Relaxed structures: MgSnCSe

In MgSnCSe, every Se atom was replaced by S or Te. Each began in the structure of MgSnCSe, and the atoms and the lattice relaxed within its symmetry.

MgSnCTe (R3m), relaxed in PBEsol (VASP):
{"group": "R3m", "cell": {"a": 3.953, "c": 21.376}, "sites": [["C", "3a", 0, 0, 0.1275], ["Mg", "3a", 0, 0, 0.4735], ["Sn", "3a", 0, 0, 0.0322], ["Te", "3a", 0, 0, 0.6167]]}

MgSnCS (R3m), held on the lattice of MgSnCSe, relaxed in PBEsol (VASP):
{"group": "R3m", "cell": {"a": 3.846, "c": 20.232}, "sites": [["C", "3a", 0, 0, 0.1254], ["Mg", "3a", 0, 0, 0.4783], ["S", "3a", 0, 0, 0.6208], ["Sn", "3a", 0, 0, 0.0255]]}
